Crystal record: CoIr4Zn (P4/mmm)

This crystal was built from CoPt4Zn (P4/mmm) by replacing Pt by Ir.

VASP relaxed the cell in PBEsol, with PBE PAW potentials (Co, Zn, Ir), a 450 eV cutoff, Gaussian smearing of 0.1 eV. That geometry also served for the hybrid HSE06 (our DFT code).

Computing times, on virtual CPUs of a shared AMD EPYC server
Method | k-points | One run
PBEsol (VASP) | 15×15×4 | not given
SCAN+rVV10 (VASP) | 15×15×4 | not given
r2SCAN (our DFT code) | 15×15×4 | 86 s on 1 CPU
HSE06 (our DFT code) | 12×12×3 | 44 s on 8 CPUs
PBEsol+DMFT (w2dynamics) | 18×18×4 | not given
One run is the wall time to compute the 6-atom cell from scratch, at fixed geometry with those k-points, plus any analysis of its bands, orbitals and charges, which differs between methods. DMFT's k-points and times are for primitive cells, which can have fewer atoms, and one run covers its bands and all the iterations of its loop.

The anisotropy is the energy with the spins across an axis, as a mean over such directions, less that with them along it. Here that axis is the crystal's main axis of symmetry. It is the spin-orbit part alone, with no dipolar or shape energy, for a perfectly ordered crystal at 0 K, from the magnetic force theorem on a finer k-mesh than the one listed (in the first method, 24×24×6). In tests on 17 metals, PBEsol gave the measured sign for 16, but came within a factor of two for only 10. HSE06 tends to make a metal's bands too wide and its moments too large, so a GGA is often nearer to measurement. Bulk CoIr4Zn was computed with parallel spins. At its relaxed geometry under PBEsol, the lower of two antiparallel starts ends within 15 meV per magnetic atom, so the true order is left open.

The crystal is tetragonal (P4/mmm). Its primitive cell in extended XYZ format, in Å:
6
Lattice="2.6902 0 0 0 2.6902 0 0 0 11.1067" pbc="T T T"
Co 0 0 0
Zn 1.345 1.345 5.553
Ir 0 0 3.625
Ir 0 0 7.482
Ir 1.345 1.345 1.758
Ir 1.345 1.345 9.348

Property | Method and value
Spin moment per atom (μB) | PBEsol gives 0.21, HSE06 gives 0.18
Volume per atom (Å³) | PBEsol gives 13.40
Magnetocrystalline anisotropy (positive for an easy axis), in meV/atom | PBEsol gives 0.181
Magnetocrystalline anisotropy per volume (positive for an easy axis), in MJ/m³ | PBEsol gives 2.16

It has no band gap in PBEsol, and the states at the Fermi level are mainly Ir d and Co d. It has none in HSE06 either. With levels on about a quarter more k-points along each axis than its usual fine mesh, PBEsol gives a magnetocrystalline anisotropy (positive for an easy axis) of 0.164 meV/atom and a magnetocrystalline anisotropy per volume (positive for an easy axis) of 1.96 MJ/m³. r2SCAN in our DFT code disagrees on the magnetocrystalline anisotropy (positive for an easy axis), giving 0.514 meV/atom. The hybrid HISS in our DFT code has no result, as its electronic state failed the program's own checks. Dynamical mean-field theory (PBEsol+DMFT in w2dynamics; U = 7.3 eV and J = 0.88 eV on Co d) describes the paramagnet at 600 K. Such results depend on U and J. The paramagnet is a Fermi liquid. It has a mass enhancement of 1.4 and no large unscreened d moment.

At 0 K, PBEsol finds no imaginary vibration at the zone centre.